Relaxed structures: CdCr2S4

In CdCr2S4, every Cd atom was replaced by Mn or Zn. Each began in the structure of CdCr2S4, and the atoms and the lattice relaxed within its symmetry.

MnCr2S4 (Fd-3m), spin-polarized, not the ground state, relaxed in r2SCAN+rVV10:
{"group": "Fd-3m", "origin": 2, "cell": {"a": 10.092}, "sites": [["Cr", "16d", 0, 0, 0.5], ["Mn", "8a", 0.125, 0.125, 0.125], ["S", "32e", 0.0109, 0.0109, 0.7391]]}

ZnCr2S4 (Fd-3m), spin-polarized, relaxed in r2SCAN:
{"group": "Fd-3m", "origin": 2, "cell": {"a": 10.003}, "sites": [["Cr", "16d", 0, 0, 0.5], ["S", "32e", 0.0096, 0.0096, 0.7404], ["Zn", "8a", 0.125, 0.125, 0.125]]}

ZnCr2S4 (Fd-3m), spin-polarized, relaxed in r2SCAN+rVV10:
{"group": "Fd-3m", "origin": 2, "cell": {"a": 9.967}, "sites": [["Cr", "16c", 0, 0, 0], ["S", "32e", 0.0094, 0.0094, 0.2406], ["Zn", "8b", 0.125, 0.125, 0.625]]}

ZnCr2S4 (Fd-3m), held on the lattice of CdCr2S4, spin-polarized, relaxed in r2SCAN:
{"group": "Fd-3m", "origin": 2, "cell": {"a": 10.285}, "sites": [["Cr", "16d", 0, 0, 0.5], ["S", "32e", 0.0107, 0.0107, 0.7393], ["Zn", "8a", 0.125, 0.125, 0.125]]}

ZnCr2S4 (Fd-3m), held on the lattice of CdCr2S4, spin-polarized, relaxed in PBE:
{"group": "Fd-3m", "origin": 2, "cell": {"a": 10.311}, "sites": [["Cr", "16d", 0, 0, 0.5], ["S", "32e", 0.0118, 0.0118, 0.7382], ["Zn", "8a", 0.125, 0.125, 0.125]]}

ZnCr2S4 (Fd-3m), held on the lattice of CdCr2S4, spin-polarized, relaxed in r2SCAN+rVV10:
{"group": "Fd-3m", "origin": 2, "cell": {"a": 10.247}, "sites": [["Cr", "16c", 0, 0, 0], ["S", "32e", 0.0105, 0.0105, 0.2395], ["Zn", "8b", 0.125, 0.125, 0.625]]}
